Relaxed structures: CdSn5O6

In CdSn5O6, one O atom in 12 (site 1 of 4) was replaced by N, F or S. All runs used one cell of 24 atoms, in which the atoms and the lattice relaxed.

N substituting for O (site 1 of 4) in CdSn5O6 (Pmm2), 1 in 12, relaxed in r2SCAN+D3(BJ) (our DFT code):
24
Lattice="-3.7874 0.1839 -4.7172 3.7874 0.1839 -4.7172 0 -11.3624 0.4527" pbc="T T T"
O -0.026 -7.302 -8.937
Sn -0.017 -1.452 -8.409
Cd 0.014 -5.183 -7.994
Sn -0.002 -9.152 -7.858
Sn -1.894 0.221 -5.962
Sn 1.894 0.131 -5.938
Sn -1.894 -3.758 -5.691
Sn 1.894 -3.681 -5.657
Sn -1.894 -7.422 -5.357
Sn 1.894 -7.401 -5.337
O -1.894 -1.694 -4.897
N 1.894 -1.706 -4.783
O -0.061 -3.55 -4.682
O -0.055 -11.13 -4.381
O -1.894 -5.52 -4.448
O 1.894 -5.444 -4.42
O 1.894 -9.369 -4.254
O -1.894 -9.284 -4.252
O 0.026 -7.485 -4.22
Sn 0.017 -1.636 -3.692
Cd -0.014 -5.367 -3.277
Sn 0.002 -9.335 -3.141
O 0.061 -3.734 0.036
O 0.055 -11.314 0.336

N substituting for O (site 1 of 4) in CdSn5O6 (Pmm2), 1 in 12, relaxed in rVV10 (our DFT code):
24
Lattice="-3.9047 0.2103 -4.8588 3.9047 0.2103 -4.8588 0 -11.6214 0.52" pbc="T T T"
O -0.036 -7.416 -9.154
Sn -0.012 -1.456 -8.656
Cd 0.007 -5.243 -8.292
Sn -0.002 -9.312 -8.046
Sn 1.952 0.149 -6.065
Sn -1.952 0.241 -6.104
Sn -1.952 -3.815 -5.863
Sn 1.952 -3.728 -5.831
Sn -1.952 -7.58 -5.459
Sn 1.952 -7.562 -5.445
O -1.952 -1.715 -5.028
N 1.952 -1.728 -4.886
O -0.064 -3.607 -4.838
O -1.952 -5.614 -4.544
O 1.952 -5.525 -4.537
O -0.056 -11.368 -4.447
O 1.952 -9.574 -4.31
O -1.952 -9.472 -4.303
O 0.036 -7.626 -4.296
Sn 0.012 -1.666 -3.798
Cd -0.007 -5.453 -3.433
Sn 0.002 -9.522 -3.188
O 0.064 -3.817 0.021
O 0.056 -11.578 0.412

N substituting for O (site 1 of 4) in CdSn5O6 (Pmm2), 1 in 12, relaxed in LDA (SIESTA):
24
Lattice="-3.7304 0.3075 -4.6722 3.7304 0.3075 -4.6722 0 -11.6024 0.7369" pbc="T T T"
O 0.004 -7.184 -8.509
Sn -0.011 -1.22 -8.308
Cd 0.081 -5.01 -7.816
Sn -0.007 -9.101 -7.445
Sn 1.865 0.258 -5.934
Sn -1.865 0.361 -5.938
Sn -1.865 -3.726 -5.656
Sn 1.865 -3.709 -5.531
Sn -1.865 -7.54 -5.099
Sn 1.865 -7.464 -5.029
O -1.865 -1.595 -4.887
N 1.865 -1.652 -4.803
O -1.865 -5.526 -4.454
O -3.651 -3.522 -4.517
O -0.079 -3.522 -4.517
O 1.865 -5.436 -4.223
O -0.028 -11.235 -4.033
O -1.865 -9.394 -3.92
O 1.865 -9.423 -3.937
O -0.004 -7.491 -3.837
Sn 0.011 -1.527 -3.636
Cd -0.081 -5.318 -3.144
Sn 0.007 -9.408 -2.773
O 0.028 -11.543 0.64

F substituting for O (site 1 of 4) in CdSn5O6 (Pmm2), 1 in 12, relaxed in r2SCAN+D3(BJ) (our DFT code):
24
Lattice="-3.6724 0.0502 -4.727 3.6724 0.0502 -4.727 0 -11.7297 0.1264" pbc="T T T"
O 0.045 -7.802 -9.262
Sn 0.046 -1.856 -8.384
Sn 0.028 -9.672 -8.238
Cd 0.009 -5.721 -7.985
Sn 1.836 -11.494 -5.882
Sn -1.836 -11.656 -5.836
Sn 1.836 -4.293 -5.828
Sn -1.836 -4.025 -5.792
Sn 1.836 -7.679 -5.651
Sn -1.836 -7.575 -5.666
F 1.836 -1.842 -4.972
O 0.106 -3.716 -4.759
O 3.567 -3.716 -4.759
O -1.836 -1.954 -4.815
O 0.051 0.006 -4.775
O 3.621 0.006 -4.775
O -1.836 -9.798 -4.705
O 1.836 -9.692 -4.705
O -1.836 -5.733 -4.571
O -0.045 -7.853 -4.535
O 1.836 -5.888 -4.518
Sn -0.046 -1.906 -3.657
Sn -0.028 -9.722 -3.511
Cd -0.009 -5.771 -3.258

F substituting for O (site 1 of 4) in CdSn5O6 (Pmm2), 1 in 12, relaxed in rVV10 (our DFT code):
24
Lattice="-3.7686 0.1618 -4.8833 3.7686 0.1618 -4.8833 0 -12.0633 0.4041" pbc="T T T"
O 0.053 -7.779 -9.258
Sn 0.007 -1.683 -8.691
Sn 0.022 -9.711 -8.207
Cd 0.021 -5.559 -8.22
Sn -1.884 0.197 -6.103
Sn 1.884 -4.345 -5.96
Sn -1.884 -4.042 -5.939
Sn 1.884 -11.694 -5.771
Sn -1.884 -7.764 -5.592
Sn 1.884 -7.848 -5.566
F 1.884 -1.833 -5.326
O 0.126 -3.729 -4.879
O 3.643 -3.729 -4.879
O -1.884 -1.925 -4.906
O 0.074 0.098 -4.928
O 3.695 0.098 -4.928
O -1.884 -5.762 -4.66
O 1.884 -5.927 -4.557
O -1.884 -9.988 -4.535
O 1.884 -9.862 -4.539
O -0.053 -7.941 -4.375
Sn -0.007 -1.845 -3.808
Sn -0.022 -9.873 -3.323
Cd -0.021 -5.721 -3.337

F substituting for O (site 1 of 4) in CdSn5O6 (Pmm2), 1 in 12, relaxed in LDA (SIESTA):
24
Lattice="-3.7654 0.0181 -4.5878 3.7654 0.0181 -4.5878 0 -11.5127 0.0455" pbc="T T T"
O 0.027 -7.7 -9.09
Sn 0.021 -9.557 -8.015
Sn 0.065 -1.895 -8.042
Cd 0.009 -5.688 -7.867
Sn 1.883 -11.334 -5.807
Sn -1.883 0.019 -5.816
Sn 1.883 -4.14 -5.733
Sn -1.883 -3.953 -5.702
Sn 1.883 -7.558 -5.621
Sn -1.883 -7.52 -5.626
F 1.883 -1.881 -4.737
O -1.883 -9.611 -4.62
O 1.883 -9.538 -4.592
O 0.078 -3.707 -4.619
O 3.687 -3.707 -4.619
O -1.883 -1.938 -4.634
O 0.047 -0.023 -4.635
O 3.719 -0.023 -4.635
O -0.027 -7.718 -4.502
O -1.883 -5.682 -4.462
O 1.883 -5.786 -4.425
Sn -0.065 -1.913 -3.455
Sn -0.021 -9.575 -3.427
Cd -0.009 -5.707 -3.279

S substituting for O (site 1 of 4) in CdSn5O6 (Pmm2), 1 in 12, relaxed in r2SCAN+D3(BJ) (our DFT code):
24
Lattice="-3.4963 0.3283 -4.8316 3.4963 0.3283 -4.8316 0 -12.628 0.8268" pbc="T T T"
O 0.025 -3.601 -9.244
Sn -0.075 -1.306 -8.764
O 0.079 -7.809 -8.647
Cd 0.199 -5.584 -7.86
Sn 0.023 -9.847 -7.718
S 1.748 -2.032 -6.082
Sn -1.748 -4.169 -5.618
Sn 1.748 -11.838 -5.403
Sn 1.748 -4.481 -5.428
Sn -1.748 -12.166 -5.279
Sn -1.748 -8.136 -5.185
Sn 1.748 -8.022 -5.015
O -1.748 -1.721 -5.006
O -1.748 -6.047 -4.66
O -0.025 -3.93 -4.413
O -1.748 -10.233 -4.17
O 0.088 -12.184 -4.09
O 3.408 -12.184 -4.09
O 1.748 -10.065 -4.146
O 1.748 -6.058 -4.061
Sn 0.075 -1.634 -3.933
O -0.079 -8.138 -3.816
Cd -0.199 -5.912 -3.028
Sn -0.023 -10.175 -2.886

S substituting for O (site 1 of 4) in CdSn5O6 (Pmm2), 1 in 12, relaxed in rVV10 (our DFT code):
24
Lattice="-3.5983 0.2665 -4.8725 3.5983 0.2665 -4.8725 0 -12.8883 0.6547" pbc="T T T"
O 0.018 -3.805 -9.449
O 0.105 -8.078 -8.846
Sn -0.079 -1.551 -8.753
Cd 0.245 -5.829 -8.134
Sn 0.034 -10.18 -7.878
S 1.799 -2.154 -6.373
Sn -1.799 -4.238 -5.848
Sn 1.799 -4.622 -5.631
Sn 1.799 -12.162 -5.509
Sn -1.799 -12.544 -5.389
Sn -1.799 -8.389 -5.389
Sn 1.799 -8.247 -5.173
O -1.799 -6.215 -4.966
O -1.799 -1.785 -4.964
O -0.018 -4.071 -4.576
O -1.799 -10.543 -4.312
O 1.799 -10.318 -4.259
O 0.105 -12.523 -4.191
O 3.494 -12.523 -4.191
O 1.799 -6.225 -4.186
O -0.105 -8.344 -3.974
Sn 0.079 -1.818 -3.88
Cd -0.245 -6.096 -3.261
Sn -0.034 -10.447 -3.006

S substituting for O (site 1 of 4) in CdSn5O6 (Pmm2), 1 in 12, relaxed in LDA (SIESTA):
24
Lattice="-3.5184 0.2585 -4.6437 3.5184 0.2585 -4.6437 0 -12.5584 0.6169" pbc="T T T"
O 0.02 -3.712 -8.968
O 0.109 -7.872 -8.421
Sn -0.102 -1.508 -8.29
Cd 0.272 -5.69 -7.74
Sn 0.036 -9.93 -7.456
S 1.759 -2.086 -6.094
Sn -1.759 -4.05 -5.638
Sn 1.759 -4.526 -5.373
Sn 1.759 -11.838 -5.328
Sn -1.759 -12.232 -5.208
Sn -1.759 -8.202 -5.2
Sn 1.759 -8.031 -4.964
O -1.759 -6.054 -4.8
O -1.759 -1.769 -4.774
O -0.02 -3.97 -4.325
O -1.759 -10.265 -4.131
O 1.759 -10.058 -4.056
O 0.095 -12.206 -3.998
O 3.423 -12.206 -3.998
O 1.759 -6.084 -3.937
O -0.109 -8.131 -3.778
Sn 0.102 -1.766 -3.646
Cd -0.272 -5.948 -3.097
Sn -0.036 -10.189 -2.812
